Relaxed structures: InGa3Al2N6

One point defect at a time was put into InGa3Al2N6: N vacancy (next to 2 Al and 2 Ga); Al vacancy (site 1 of 2); Al vacancy (site 2 of 2). The perfect cell has 36 atoms. Its lattice was held, and the atoms relaxed.

InGa3Al2N6 (Cm), relaxed in PBEsol (VASP):
{"group": "Cm", "cell": {"a": 11.825, "b": 3.209, "c": 7.655, "beta": 105.09}, "sites": [["Al", "2a", 0.0534, 0, 0.6051], ["Al", "2a", 0.278, 0.5, 0.5513], ["Ga", "2a", 0.1086, 0, 0.2307], ["Ga", "2a", 0.3906, 0, 0.2853], ["Ga", "2a", 0.448, 0, 0.8816], ["In", "2a", 0.224, 0.5, 0.9429], ["N", "2a", 0.0123, 0.5, 0.1495], ["N", "2a", 0.0633, 0.5, 0.7404], ["N", "2a", 0.183, 0, 0.4938], ["N", "2a", 0.2378, 0, 0.1222], ["N", "2a", 0.3562, 0.5, 0.8022], ["N", "2a", 0.4047, 0.5, 0.435]]}

A neutral N vacancy (next to 2 Al and 2 Ga) in InGa3Al2N6 (Cm), 36-atom cell, spin-polarized, relaxed in PBEsol (VASP):
35
Lattice="-5.9124 -4.814 0.034 5.9124 -4.814 -0.034 -1.95 0 7.4023" pbc="T T T"
N 2.611 -6.407 0.94
N -3.328 -4.814 0.899
N 2.611 -3.221 0.94
N -0.136 -8.025 1.089
N -0.14 -4.814 1.096
N -0.136 -1.603 1.089
Ga 0.837 -6.421 1.682
Ga -5.065 -4.814 1.708
Ga 0.837 -3.207 1.682
Ga -1.85 -4.814 2.101
Ga -1.814 -8.075 2.206
Ga -1.814 -1.553 2.206
N -1.984 -6.397 3.228
N -1.984 -3.231 3.228
N 1.179 -6.43 3.634
N 1.179 -3.198 3.634
N -4.704 -4.814 3.653
Al -3.699 -6.414 4.089
Al 2.044 -4.814 4.116
Al -3.699 -3.214 4.089
Al -0.574 -6.426 4.476
Al -6.444 -4.814 4.459
Al -0.574 -3.202 4.476
N -0.701 -8.041 5.453
N -0.673 -4.814 5.482
N -0.701 -1.587 5.453
N -3.264 -6.418 5.938
N 2.662 -4.814 5.878
N -3.264 -3.21 5.938
Ga -2.33 -8.019 6.518
Ga -2.332 -4.814 6.524
Ga -2.33 -1.609 6.518
In -5.098 -6.439 7.004
In 0.821 -4.814 6.996
In -5.098 -3.189 7.004

A neutral Al vacancy (site 1 of 2) in InGa3Al2N6 (Cm), 36-atom cell, spin-polarized, relaxed in PBEsol (VASP):
35
Lattice="-5.9124 -4.814 0.034 5.9124 -4.814 -0.034 -1.95 0 7.4023" pbc="T T T"
N 2.572 -6.394 0.877
N -3.354 -4.814 0.933
N 2.572 -3.234 0.877
N -0.135 -8.007 1.097
N -0.155 -4.814 1.108
N -0.135 -1.621 1.097
Ga 0.846 -6.399 1.702
Ga 0.846 -3.229 1.702
Ga -5.104 -4.814 1.762
Ga -1.855 -8.005 2.104
Ga -1.861 -4.814 2.124
Ga -1.855 -1.623 2.104
N 4.249 -4.814 3.045
N -2.001 -6.421 3.219
N -2.001 -3.207 3.219
N 1.041 -6.666 3.572
N 1.041 -2.962 3.572
N -4.681 -4.814 3.697
Al -3.688 -6.411 4.108
Al -3.688 -3.217 4.108
Al -0.586 -6.437 4.473
Al -0.586 -3.191 4.473
Al -6.408 -4.814 4.553
N -0.7 -8.024 5.499
N -0.713 -4.814 5.452
N -0.7 -1.604 5.499
N -3.265 -6.414 5.958
N -3.265 -3.214 5.958
N 2.72 -4.814 6.135
Ga -2.319 -7.999 6.535
Ga -2.338 -4.814 6.539
Ga -2.319 -1.629 6.535
In 0.804 -4.814 6.901
In -5.104 -6.422 7.011
In -5.104 -3.206 7.011

A neutral Al vacancy (site 2 of 2) in InGa3Al2N6 (Cm), 36-atom cell, spin-polarized, relaxed in PBEsol (VASP):
35
Lattice="-5.9124 -4.814 0.034 5.9124 -4.814 -0.034 -1.95 0 7.4023" pbc="T T T"
N 2.573 -6.419 0.891
N -3.326 -4.805 0.926
N 2.587 -3.219 0.892
N -0.146 -8.02 1.119
N -0.146 -4.817 1.119
N -0.137 -1.605 1.101
Ga 0.814 -6.419 1.715
Ga -5.07 -4.81 1.732
Ga 0.843 -3.213 1.698
Ga -1.825 -8.035 2.128
Ga -1.825 -4.802 2.128
Ga -1.852 -1.605 2.118
N -2.17 -6.419 3.08
N 3.957 -4.811 3.18
N -1.955 -3.213 3.214
N 1.459 -6.419 3.524
N 1.195 -3.216 3.64
N -4.717 -4.807 3.674
Al -3.746 -6.419 4.113
Al 2.242 -4.784 4.068
Al -3.671 -3.24 4.102
Al -6.451 -4.824 4.485
Al -0.539 -3.2 4.451
N -0.698 -1.605 5.467
N -0.736 -8.209 5.599
N -0.736 -4.629 5.599
N 2.64 -4.815 5.921
N -3.284 -6.419 5.953
N -3.273 -3.208 5.955
Ga -2.355 -8.009 6.545
Ga -2.355 -4.829 6.545
Ga -2.331 -1.605 6.521
In 0.802 -4.835 6.949
In -5.128 -6.419 7.006
In -5.11 -3.188 6.983
